Relaxed structures: BaCoO3

In BaCoO3, a fraction x of the Co atoms was replaced by Mn. Every composition used one cell of 10 atoms with 2 of these sites, and the atoms and the lattice relaxed.

BaCoO3 (P63/mmc), spin-polarized, relaxed in PBEsol (Quantum ESPRESSO):
{"group": "P6_3/mmc", "cell": {"a": 5.611, "c": 4.707}, "sites": [["Ba", "2c", "1/3", "2/3", 0.25], ["Co", "2a", 0, 0, 0], ["O", "6h", 0.1489, 0.2978, 0.75]]}

BaMnO3 (P63/mmc), spin-polarized, unstable to distortion according to a learned potential, relaxed in PBEsol (Quantum ESPRESSO):
{"group": "P6_3/mmc", "cell": {"a": 5.655, "c": 4.85}, "sites": [["Ba", "2c", "1/3", "2/3", 0.25], ["Mn", "2a", 0, 0, 0], ["O", "6h", 0.1492, 0.2984, 0.75]]}
